Relaxed structures: WCoNi2

One point defect at a time was put into WCoNi2: Co vacancy; Ni vacancy (site 1 of 2); Ni-on-W antisite. The perfect cell has 32 atoms. Its lattice was held, and the atoms relaxed.

WCoNi2 (I-4m2), relaxed in r2SCAN:
{"group": "I-4m2", "cell": {"a": 3.585, "c": 7.151}, "sites": [["Co", "2c", 0, 0.5, 0.25], ["Ni", "2b", 0, 0, 0.5], ["Ni", "2d", 0, 0.5, 0.75], ["W", "2a", 0, 0, 0]]}

WCoNi2 (I-4m2), relaxed in PBEsol:
{"group": "I-4m2", "cell": {"a": 3.576, "c": 7.133}, "sites": [["Co", "2c", 0, 0.5, 0.25], ["Ni", "2b", 0, 0, 0.5], ["Ni", "2d", 0, 0.5, 0.75], ["W", "2a", 0, 0, 0]]}

A neutral Co vacancy in WCoNi2 (I-4m2), 32-atom cell, relaxed in r2SCAN:
{"group": "I-4m2", "cell": {"a": 7.169, "c": 14.302}, "sites": [["Co", "2b", 0, 0, 0.5], ["Co", "4f", 0, 0.5, 0.0021], ["Co", "8h", 0.2498, 0.2502, 0.75], ["Ni", "2c", 0, 0.5, 0.25], ["Ni", "2d", 0, 0.5, 0.75], ["Ni", "4e", 0, 0, 0.2487], ["Ni", "8g", 0.2499, 0.2499, 0.5], ["Ni", "8i", 0, 0.2431, 0.1237], ["Ni", "8i", 0, 0.2511, 0.6261], ["W", "8i", 0, 0.25, 0.8769], ["W", "8i", 0, 0.2503, 0.3749]]}

A neutral Co vacancy in WCoNi2 (I-4m2), 32-atom cell, relaxed in PBEsol:
{"group": "I-4m2", "cell": {"a": 7.152, "c": 14.267}, "sites": [["Co", "2b", 0, 0, 0.5], ["Co", "4f", 0, 0.5, 0.0018], ["Co", "8h", 0.2498, 0.2502, 0.75], ["Ni", "2c", 0, 0.5, 0.25], ["Ni", "2d", 0, 0.5, 0.75], ["Ni", "4e", 0, 0, 0.2487], ["Ni", "8g", 0.2498, 0.2498, 0], ["Ni", "8i", 0, 0.2439, 0.1237], ["Ni", "8i", 0, 0.251, 0.626], ["W", "8i", 0, 0.2499, 0.8768], ["W", "8i", 0, 0.2503, 0.375]]}

A neutral Ni vacancy (site 1 of 2) in WCoNi2 (I-4m2), 32-atom cell, relaxed in r2SCAN:
{"group": "I-4m2", "cell": {"a": 7.169, "c": 14.302}, "sites": [["Co", "8i", 0, 0.2464, 0.3765], ["Co", "8i", 0, 0.2508, 0.8753], ["Ni", "2a", 0, 0, 0], ["Ni", "4f", 0, 0.5, 0.5001], ["Ni", "8h", 0.2492, 0.2508, 0.25], ["Ni", "8i", 0, 0.2477, 0.6249], ["Ni", "8i", 0, 0.2508, 0.1241], ["W", "2c", 0, 0.5, 0.25], ["W", "2d", 0, 0.5, 0.75], ["W", "4e", 0, 0, 0.2494], ["W", "8g", 0.2442, 0.2442, 0.5]]}

A neutral Ni vacancy (site 1 of 2) in WCoNi2 (I-4m2), 32-atom cell, relaxed in PBEsol:
{"group": "I-4m2", "cell": {"a": 7.152, "c": 14.267}, "sites": [["Co", "8i", 0, 0.2464, 0.3763], ["Co", "8i", 0, 0.2508, 0.8754], ["Ni", "2a", 0, 0, 0], ["Ni", "4f", 0, 0.5, 0.5001], ["Ni", "8h", 0.2493, 0.2507, 0.25], ["Ni", "8i", 0, 0.2476, 0.625], ["Ni", "8i", 0, 0.2507, 0.1241], ["W", "2c", 0, 0.5, 0.25], ["W", "2d", 0, 0.5, 0.75], ["W", "4e", 0, 0, 0.2493], ["W", "8g", 0.2442, 0.2442, 0.5]]}

A neutral Ni-on-W antisite in WCoNi2 (I-4m2), 32-atom cell, relaxed in r2SCAN:
{"group": "I-4m2", "cell": {"a": 7.169, "c": 14.302}, "sites": [["Co", "8i", 0, 0.2458, 0.1252], ["Co", "8i", 0, 0.2511, 0.6253], ["Ni", "2a", 0, 0, 0], ["Ni", "2c", 0, 0.5, 0.25], ["Ni", "2d", 0, 0.5, 0.75], ["Ni", "4e", 0, 0, 0.2497], ["Ni", "8g", 0.2494, 0.2494, 0], ["Ni", "8i", 0, 0.2438, 0.876], ["Ni", "8i", 0, 0.2504, 0.3753], ["W", "2b", 0, 0, 0.5], ["W", "4f", 0, 0.5, 0.5013], ["W", "8h", 0.2496, 0.2504, 0.25]]}

A neutral Ni-on-W antisite in WCoNi2 (I-4m2), 32-atom cell, relaxed in PBEsol:
{"group": "I-4m2", "cell": {"a": 7.152, "c": 14.267}, "sites": [["Co", "8i", 0, 0.2459, 0.1252], ["Co", "8i", 0, 0.2512, 0.6253], ["Ni", "2a", 0, 0, 0], ["Ni", "2c", 0, 0.5, 0.25], ["Ni", "2d", 0, 0.5, 0.75], ["Ni", "4e", 0, 0, 0.2497], ["Ni", "8g", 0.2493, 0.2493, 0], ["Ni", "8i", 0, 0.2439, 0.876], ["Ni", "8i", 0, 0.2503, 0.3753], ["W", "2b", 0, 0, 0.5], ["W", "4f", 0, 0.5, 0.5011], ["W", "8h", 0.2496, 0.2504, 0.25]]}
